Relaxed structures: GaAl3As4

In GaAl3As4, one Al atom in 12 (site 3 of 3) was replaced by Si or Pb. All runs used one cell of 32 atoms, in which the atoms and the lattice relaxed.

Si substituting for Al (site 3 of 3) in GaAl3As4 (P2/m), 1 in 12, relaxed in PBE (VASP):
{"group": "C2/m", "cell": {"a": 12.171, "b": 15.219, "c": 8.909, "beta": 132.69}, "sites": [["Al", "2d", 0, 0.5, 0.5], ["Al", "4g", 0, 0.1233, 0], ["Al", "4g", 0, 0.3738, 0], ["Al", "4h", 0, 0.2493, 0.5], ["Al", "8j", 0.2488, 0.1247, 0.9972], ["As", "4i", 0.2077, 0, 0.1632], ["As", "4i", 0.2111, 0.5, 0.1699], ["As", "8j", 0.0338, 0.3743, 0.3276], ["As", "8j", 0.0357, 0.1225, 0.3337], ["As", "8j", 0.206, 0.2486, 0.1631], ["Ga", "4f", 0.25, 0.25, 0.5], ["Ga", "4i", 0.2443, 0.5, 0.4984], ["Si", "2c", 0, 0, 0.5]]}

Pb substituting for Al (site 3 of 3) in GaAl3As4 (P2/m), 1 in 12, relaxed in PBE (VASP):
{"group": "C2/m", "cell": {"a": 12.36, "b": 15.347, "c": 9.044, "beta": 133.05}, "sites": [["Al", "2d", 0, 0.5, 0.5], ["Al", "4g", 0, 0.1329, 0], ["Al", "4g", 0, 0.3758, 0], ["Al", "4h", 0, 0.2516, 0.5], ["Al", "8j", 0.2488, 0.3746, 0.9979], ["As", "4i", 0.0419, 0, 0.8557], ["As", "4i", 0.0471, 0.5, 0.839], ["As", "8j", 0.0467, 0.2485, 0.8345], ["As", "8j", 0.204, 0.3741, 0.6701], ["As", "8j", 0.2233, 0.1321, 0.6793], ["Ga", "4f", 0.25, 0.25, 0.5], ["Ga", "4i", 0.2458, 0.5, 0.5028], ["Pb", "2c", 0, 0, 0.5]]}
